Computed properties of BaGa2Si2 (P-3m1)

This crystal was derived from BaAl2Si2 (P-3m1) by replacing Al by Ga.

Method
PBEsol: plane-wave DFT (our DFT code), gave the structure

Computing times, on virtual CPUs of a shared Intel Xeon server
Method | k-points | One run
PBEsol (our DFT code) | 10×10×5 | 47 s on 1 CPU
r2SCAN (our DFT code) | 10×10×5 | 60 s on 1 CPU
SCAN+rVV10 (VASP) | 10×10×5 | not given
HSE06 (our DFT code) | 8×8×4 | 86 s on 2 CPUs
HISS+SOC (our DFT code) | 8×8×4 | 2.7 min on 8 CPUs
One run is the wall time to compute the 5-atom cell from scratch, at fixed geometry with those k-points, plus any analysis of its bands, orbitals and charges, which differs between methods.

The plasma energy is the unscreened one, from the bands' slopes on the Fermi surface, which was sampled on a fine grid of its own, and not on the k-mesh. It is not the plasmon's energy, which is shifted by transitions between bands. Among metals that have been measured, Drude fits to optical data mostly come within 10% of such values for simple and noble metals. They are up to about 40% lower for transition metals and their compounds, and lower still for strongly correlated ones. The mean over directions is a root mean square. The product ρλ of resistivity and mean free path follows from the Fermi surface alone, which was sampled on a fine grid of its own, and not on the k-mesh. It assumes one mean free path λ for all electrons, and gives neither ρ nor λ by itself. The smaller it is, the less resistivity a thin film's or wire's surfaces add. As a guide to real films it is rough: among metals that have been measured, fits to resistivity against thickness match it for some, and are larger for most, at times tenfold. The mean over directions is a harmonic one, and can be far from the value in any one direction: here the values in the basal plane and along c differ by a factor of up to 1.5.

Structure
The crystal is trigonal (P-3m1). Its primitive cell in JSON:
{"lattice_angstrom": [[4.2049, 0.0, 0.0], [-2.1024, 3.6415, 0.0], [0.0, 0.0, 7.5883]], "species": ["Ga", "Ga", "Si", "Si", "Ba"], "fractional": [[0.3333, 0.6667, 0.3633], [0.6667, 0.3333, 0.6367], [0.3333, 0.6667, 0.7108], [0.6667, 0.3333, 0.2892], [0.0, 0.0, 0.0]]}

Stability
At 0 K, PBEsol finds an imaginary vibration in a supercell of 160 atoms, which may only come from too few k-points.

Properties
Formation energy (eV/atom): PBEsol gives −0.254
Volume per atom (Å³): PBEsol gives 23.24
Drude plasma energy (mean over directions), in eV: PBEsol gives 2.99
Resistivity times mean free path, ρλ (mean over directions), in 10⁻¹⁶ Ω m²: PBEsol gives 35.3

It has no band gap in PBEsol, and the states at the Fermi level are mainly Si p and Ga p. It has none in HSE06 or HISS+SOC either. r2SCAN in our DFT code disagrees on the resistivity times mean free path, ρλ (mean over directions), giving 49.6 × 10⁻¹⁶ Ω m². The machine-learned potential PET-OMat-S disagrees on the volume per atom, giving 24.96 Å³.